Computed properties of Ca2MgOsO6 (Fm-3m)

This crystal was built from Sr2CdOsO6 (Fm-3m; itself made from Ba2NaOsO6 by substitution) by replacing Cd by Mg, then replacing Sr by Ca.

How was it computed?
Structure relaxed by PBEsol in the program VASP. Also run on that structure: r2SCAN (VASP). Relaxed separately: the machine-learned potential MACE-MPA-0.

Computing times, on virtual CPUs of a shared server
Method | k-points | One run
PBEsol (VASP) | 7×7×7 | 2.7 min on 1 CPU
r2SCAN (VASP) | 7×7×7 | 3.8 min on 2 CPUs
MACE-MPA-0 | n/a | under 1 s on 1 CPU
One run is the wall time to compute the 10-atom cell from scratch, at fixed geometry with those k-points, plus any analysis of its bands, orbitals and charges, which differs between methods.

A machine-learned potential finds that this structure, once disturbed, distorts and gains at least 73 meV per atom. PBEsol often misses the gap of magnetic compounds like this one. Bulk Ca2MgOsO6 was computed with parallel spins. At its relaxed geometry under PBEsol, one antiparallel start ends within 15 meV per magnetic atom, so the true order is left open.

Where are the atoms?
The crystal is cubic (Fm-3m). Its primitive cell in extended XYZ format, in Å:
10
Lattice="2.7379 3.8719 -2.7379 2.7379 3.8719 2.7379 5.4758 0 0" pbc="T T T"
O 6.869 3.872 -1.393
O 5.476 1.902 0
O 5.476 5.842 0
O 4.083 3.872 -1.393
O 4.083 3.872 1.393
O 6.869 3.872 1.393
Ca 2.738 1.936 0
Ca 8.214 5.808 0
Mg 5.476 3.872 0
Os 0 0 0

What does the calculation predict?
Property | Method and value
Formation energy (eV/atom) | PBEsol gives −2.227, MACE-MPA-0 gives −2.295
Spin moment per atom (μB) | PBEsol gives 0.14, r2SCAN gives 0.20
Volume per atom (Å³) | PBEsol gives 11.61, MACE-MPA-0 gives 12.12
Bulk modulus (GPa) | MACE-MPA-0 gives 132

It has no band gap in PBEsol, and the states at the Fermi level are mainly Os d and O p.

What is known of its stability?
At 0 K, MACE-MPA-0 finds it unstable, with imaginary vibration at the zone centre (down to 204i cm⁻¹).